Relaxed structures: Cd2ZnSe3

In Cd2ZnSe3, one Cd atom in 8 (site 2 of 2) was replaced by Ga, Ag or In. All runs used one cell of 24 atoms, in which the atoms and the lattice relaxed.

Cd2ZnSe3 (P3m1), relaxed in r2SCAN+D3(BJ)-ATM:
{"group": "P3m1", "cell": {"a": 4.197, "c": 10.387}, "sites": [["Cd", "1b", "1/3", "2/3", 0.3282], ["Cd", "1c", "2/3", "1/3", 0.677], ["Se", "1a", 0, 0, 0.2337], ["Se", "1b", "1/3", "2/3", 0.5811], ["Se", "1c", "2/3", "1/3", 0.9309], ["Zn", "1a", 0, 0, 0.999]]}

Cd2ZnSe3 (P3m1), relaxed in HISS:
{"group": "P3m1", "cell": {"a": 4.205, "c": 10.383}, "sites": [["Cd", "1b", "1/3", "2/3", 0.6719], ["Cd", "1c", "2/3", "1/3", 0.3242], ["Se", "1a", 0, 0, 0.7649], ["Se", "1b", "1/3", "2/3", 0.4185], ["Se", "1c", "2/3", "1/3", 0.07], ["Zn", "1a", 0, 0, 0.0005]]}

Ga substituting for Cd (site 2 of 2) in Cd2ZnSe3 (P3m1), 1 in 8, relaxed in r2SCAN:
{"group": "P3m1", "cell": {"a": 8.409, "c": 10.438}, "sites": [["Cd", "1c", "2/3", "1/3", 0.314], ["Cd", "3d", 0.0018, 0.5009, 0.6692], ["Cd", "3d", 0.1652, 0.3304, 0.3259], ["Ga", "1a", 0, 0, 0.6762], ["Se", "1a", 0, 0, 0.4365], ["Se", "1b", "1/3", "2/3", 0.7681], ["Se", "1c", "2/3", "1/3", 0.0598], ["Se", "3d", 0.166, 0.332, 0.0713], ["Se", "3d", 0.3189, 0.1594, 0.7618], ["Se", "3d", 0.5015, 0.003, 0.4172], ["Zn", "1b", "1/3", "2/3", 0.0044], ["Zn", "3d", 0.3291, 0.1645, 0.0015]]}

Ga substituting for Cd (site 2 of 2) in Cd2ZnSe3 (P3m1), 1 in 8, relaxed in PBEsol:
{"group": "P3m1", "cell": {"a": 8.35, "c": 10.352}, "sites": [["Cd", "1c", "2/3", "1/3", 0.3136], ["Cd", "3d", 0.0021, 0.5011, 0.6691], ["Cd", "3d", 0.1656, 0.3311, 0.3262], ["Ga", "1a", 0, 0, 0.6755], ["Se", "1a", 0, 0, 0.4349], ["Se", "1b", "1/3", "2/3", 0.7681], ["Se", "1c", "2/3", "1/3", 0.0594], ["Se", "3d", 0.166, 0.332, 0.0716], ["Se", "3d", 0.3201, 0.1601, 0.7618], ["Se", "3d", 0.5017, 0.0034, 0.417], ["Zn", "1b", "1/3", "2/3", 0.0054], ["Zn", "3d", 0.329, 0.1645, 0.002]]}

Ga substituting for Cd (site 2 of 2) in Cd2ZnSe3 (P3m1), 1 in 8, relaxed in r2SCAN+D3(BJ)-ATM:
{"group": "P3m1", "cell": {"a": 8.369, "c": 10.402}, "sites": [["Cd", "1c", "2/3", "1/3", 0.3134], ["Cd", "3d", 0.0017, 0.5008, 0.6691], ["Cd", "3d", 0.165, 0.3301, 0.3256], ["Ga", "1a", 0, 0, 0.6764], ["Se", "1a", 0, 0, 0.4369], ["Se", "1b", "1/3", "2/3", 0.7684], ["Se", "1c", "2/3", "1/3", 0.0594], ["Se", "3d", 0.166, 0.3321, 0.0713], ["Se", "3d", 0.319, 0.1595, 0.7621], ["Se", "3d", 0.5015, 0.0031, 0.4173], ["Zn", "1b", "1/3", "2/3", 0.0047], ["Zn", "3d", 0.3291, 0.1646, 0.0016]]}

Ga substituting for Cd (site 2 of 2) in Cd2ZnSe3 (P3m1), 1 in 8, relaxed in HSE06:
{"group": "P3m1", "cell": {"a": 8.462, "c": 10.414}, "sites": [["Cd", "1c", "2/3", "1/3", 0.3181], ["Cd", "3d", 0.0013, 0.5006, 0.6698], ["Cd", "3d", 0.1654, 0.3307, 0.3269], ["Ga", "1a", 0, 0, 0.6778], ["Se", "1a", 0, 0, 0.4352], ["Se", "1b", "1/3", "2/3", 0.7656], ["Se", "1c", "2/3", "1/3", 0.0633], ["Se", "3d", 0.166, 0.332, 0.0714], ["Se", "3d", 0.3216, 0.1608, 0.7597], ["Se", "3d", 0.5009, 0.0018, 0.4167], ["Zn", "1b", "1/3", "2/3", 0.0036], ["Zn", "3d", 0.3304, 0.1652, 0.0009]]}

Ag substituting for Cd (site 2 of 2) in Cd2ZnSe3 (P3m1), 1 in 8, spin-polarized, relaxed in r2SCAN:
{"group": "P3m1", "cell": {"a": 8.368, "c": 10.483}, "sites": [["Ag", "1a", 0, 0, 0.6707], ["Cd", "1c", "2/3", "1/3", 0.3239], ["Cd", "3d", 0.1646, 0.3292, 0.3218], ["Cd", "3d", 0.501, 0.002, 0.6714], ["Se", "1a", 0, 0, 0.4227], ["Se", "1b", "1/3", "2/3", 0.7661], ["Se", "1c", "2/3", "1/3", 0.0711], ["Se", "3d", 0.0013, 0.5007, 0.4198], ["Se", "3d", 0.1668, 0.3336, 0.0692], ["Se", "3d", 0.3292, 0.1646, 0.7668], ["Zn", "1b", "1/3", "2/3", 0], ["Zn", "3d", 0.3341, 0.167, 0.9994]]}

Ag substituting for Cd (site 2 of 2) in Cd2ZnSe3 (P3m1), 1 in 8, spin-polarized, relaxed in PBEsol:
{"group": "P3m1", "cell": {"a": 8.305, "c": 10.387}, "sites": [["Ag", "1a", 0, 0, 0.671], ["Cd", "1c", "2/3", "1/3", 0.324], ["Cd", "3d", 0.1643, 0.3287, 0.322], ["Cd", "3d", 0.5013, 0.0026, 0.6715], ["Se", "1a", 0, 0, 0.4245], ["Se", "1b", "1/3", "2/3", 0.7657], ["Se", "1c", "2/3", "1/3", 0.0709], ["Se", "3d", 0.0015, 0.5007, 0.4198], ["Se", "3d", 0.1667, 0.3334, 0.0692], ["Se", "3d", 0.3276, 0.1638, 0.7659], ["Zn", "1b", "1/3", "2/3", 0.0005], ["Zn", "3d", 0.3342, 0.1671, 0.9995]]}

Ag substituting for Cd (site 2 of 2) in Cd2ZnSe3 (P3m1), 1 in 8, spin-polarized, relaxed in r2SCAN+D3(BJ)-ATM:
{"group": "P3m1", "cell": {"a": 8.329, "c": 10.447}, "sites": [["Ag", "1a", 0, 0, 0.6705], ["Cd", "1c", "2/3", "1/3", 0.3237], ["Cd", "3d", 0.1646, 0.3291, 0.3215], ["Cd", "3d", 0.501, 0.0021, 0.6712], ["Se", "1a", 0, 0, 0.423], ["Se", "1b", "1/3", "2/3", 0.7664], ["Se", "1c", "2/3", "1/3", 0.0711], ["Se", "3d", 0.0014, 0.5007, 0.42], ["Se", "3d", 0.1668, 0.3335, 0.0691], ["Se", "3d", 0.329, 0.1645, 0.7671], ["Zn", "1b", "1/3", "2/3", 0.0002], ["Zn", "3d", 0.3341, 0.167, 0.9996]]}

In substituting for Cd (site 2 of 2) in Cd2ZnSe3 (P3m1), 1 in 8, relaxed in r2SCAN:
{"group": "P3m1", "cell": {"a": 8.452, "c": 10.523}, "sites": [["Cd", "1c", "2/3", "1/3", 0.321], ["Cd", "3d", 0.0031, 0.5016, 0.6687], ["Cd", "3d", 0.168, 0.3359, 0.3215], ["In", "1a", 0, 0, 0.672], ["Se", "1a", 0, 0, 0.4174], ["Se", "1b", "1/3", "2/3", 0.7666], ["Se", "1c", "2/3", "1/3", 0.0687], ["Se", "3d", 0.1668, 0.3336, 0.0692], ["Se", "3d", 0.3351, 0.1675, 0.768], ["Se", "3d", 0.5004, 0.0008, 0.4182], ["Zn", "1b", "1/3", "2/3", 0.0015], ["Zn", "3d", 0.3326, 0.1663, 0.0054]]}

In substituting for Cd (site 2 of 2) in Cd2ZnSe3 (P3m1), 1 in 8, relaxed in PBEsol:
{"group": "P3m1", "cell": {"a": 8.392, "c": 10.431}, "sites": [["Cd", "1c", "2/3", "1/3", 0.3204], ["Cd", "3d", 0.0036, 0.5018, 0.6684], ["Cd", "3d", 0.1681, 0.3362, 0.322], ["In", "1a", 0, 0, 0.6719], ["Se", "1a", 0, 0, 0.4169], ["Se", "1b", "1/3", "2/3", 0.7667], ["Se", "1c", "2/3", "1/3", 0.068], ["Se", "3d", 0.1667, 0.3335, 0.0694], ["Se", "3d", 0.3361, 0.168, 0.7677], ["Se", "3d", 0.5006, 0.0012, 0.4178], ["Zn", "1b", "1/3", "2/3", 0.0025], ["Zn", "3d", 0.3322, 0.1661, 0.0059]]}

In substituting for Cd (site 2 of 2) in Cd2ZnSe3 (P3m1), 1 in 8, relaxed in r2SCAN+D3(BJ)-ATM:
{"group": "P3m1", "cell": {"a": 8.412, "c": 10.488}, "sites": [["Cd", "1c", "2/3", "1/3", 0.3206], ["Cd", "3d", 0.0031, 0.5015, 0.6686], ["Cd", "3d", 0.168, 0.3359, 0.3211], ["In", "1a", 0, 0, 0.6718], ["Se", "1a", 0, 0, 0.4174], ["Se", "1b", "1/3", "2/3", 0.7669], ["Se", "1c", "2/3", "1/3", 0.0686], ["Se", "3d", 0.1668, 0.3336, 0.069], ["Se", "3d", 0.3352, 0.1676, 0.7683], ["Se", "3d", 0.5004, 0.0008, 0.4183], ["Zn", "1b", "1/3", "2/3", 0.0017], ["Zn", "3d", 0.3326, 0.1663, 0.0056]]}
